InGaB3Sb5 (Cm)

InGaB3Sb5 was built from InGa4As5 (Imm2; itself made from GaAs by substitution) by replacing 75% of the Ga by B in an ordered pattern, then replacing As by Sb.

Structure relaxed by r2SCAN in our DFT code. Also run on that structure: TASK (VASP). Relaxed separately: PBEsol (our DFT code) and the machine-learned potential MACE-MPA-0.

Computing times, on virtual CPUs of a shared AMD EPYC server
Method | k-points | One run
r2SCAN (our DFT code) | 9×9×9 | 3.7 min on 2 CPUs
r2SCAN (VASP) | 9×9×9 | not given
PBEsol (our DFT code) | 9×9×9 | 2.4 min on 2 CPUs
r2SCAN+SOC (our DFT code) | 9×9×9 | 3.4 min on 8 CPUs
TASK (VASP) | 9×9×9 | not given
HSE06 (our DFT code) | 9×9×9 | 2.2 min on 16 CPUs
MACE-MPA-0 | n/a | under 1 s on 1 CPU
One run is the wall time to compute the 10-atom cell from scratch, at fixed geometry with those k-points, plus any analysis of its bands, orbitals and charges, which differs between methods.

Spin-orbit coupling is left out of the properties listed below, though the crystal holds Sb. TASK is a meta-GGA for band gaps, whose exchange depends strongly on the kinetic energy density, with LDA correlation. The density of states is a broadened average over interpolated bands, and can be 20% or more from the value at the Fermi level itself.

The crystal is monoclinic (Cm). Its primitive cell in extended XYZ format, in Å:
10
Lattice="-3.9637 0 0 0 -0.0004 -5.79 1.9819 -9.9913 -2.8958" pbc="T T T"
B 0 -2.092 -5.828
B -1.982 -4.008 -2.941
B -1.982 -7.938 -2.856
Ga 0 -5.829 -5.788
Sb -1.982 -2.346 -4.552
Sb 0 -3.769 -1.643
Sb -1.982 -6.001 -4.127
Sb 0 -7.869 -7.402
Sb -1.982 -9.988 -3.935
In -1.982 -0.118 -2.91

Property | Method and value
Band gap (eV) | r2SCAN gives 0.00, PBEsol gives 0.00, TASK gives 0.11
Formation energy (eV/atom) | r2SCAN gives 0.265, PBEsol gives 0.333, MACE-MPA-0 gives 0.300
Volume per atom (Å³) | r2SCAN gives 22.93, PBEsol gives 22.46, MACE-MPA-0 gives 23.16
Bulk modulus (GPa) | MACE-MPA-0 gives 69
Density of states at E_F (states/eV per atom) | r2SCAN gives 0.04, PBEsol gives 0.07

It has no band gap in r2SCAN.

At 0 K, MACE-MPA-0 finds no imaginary vibration in a supercell of 80 atoms. In r2SCAN it is unstable against its elements.